Trigonal HfMoC from first principles

The starting structure is that of Ta2N (P-31m), with N replaced by C and Ta replaced by equal parts of Hf and Mo in one ordered arrangement.

Method
Structure relaxed by PBEsol in the program VASP. Relaxed separately: the machine-learned potential PET-MAD-S 1.6.

Computing times, on virtual CPUs of a shared server
Method | k-points | One run
PBEsol (VASP) | 7×7×7 | not given
r2SCAN (Quantum ESPRESSO) | 7×7×7 | 3.7 min on 12 CPUs
PET-MAD-S 1.6 | n/a | under 1 s on 1 CPU
One run is the wall time to compute the 9-atom cell from scratch, at fixed geometry with those k-points, plus any analysis of its bands, orbitals and charges, which differs between methods.

The density of states is a broadened average over interpolated bands, and can be 20% or more from the value at the Fermi level itself. The formation energy's elemental references include diamond-cubic C.

Structure
The crystal is trigonal (P31m). Its primitive cell in JSON:
{"lattice_angstrom": [[5.3792, 0.0, 0.0], [-2.6896, 4.6586, 0.0], [0.0, 0.0, 4.9272]], "species": ["C", "C", "C", "Mo", "Mo", "Mo", "Hf", "Hf", "Hf"], "fractional": [[0.6667, 0.3333, 0.4804], [0.3333, 0.6667, 0.4804], [0.0, 0.0, 0.0243], [0.3377, 0.3377, 0.2506], [0.0, 0.6623, 0.2506], [0.6623, 0.0, 0.2506], [0.6645, 0.6645, 0.7544], [0.0, 0.3355, 0.7544], [0.3355, 0.0, 0.7544]]}

Properties
Property | PBEsol | PET-MAD-S 1.6
Formation energy (eV/atom) | −0.509 | −0.549
Volume per atom (Å³) | 13.72 | 14.07
Bulk modulus (GPa) | n/a | 222
Density of states at E_F (states/eV per atom) | 0.58 | n/a

It has no band gap in PBEsol, and the states at the Fermi level are mainly Mo d and Hf d.

Stability
At 0 K, PET-MAD-S 1.6 finds no imaginary vibration in a supercell of 72 atoms.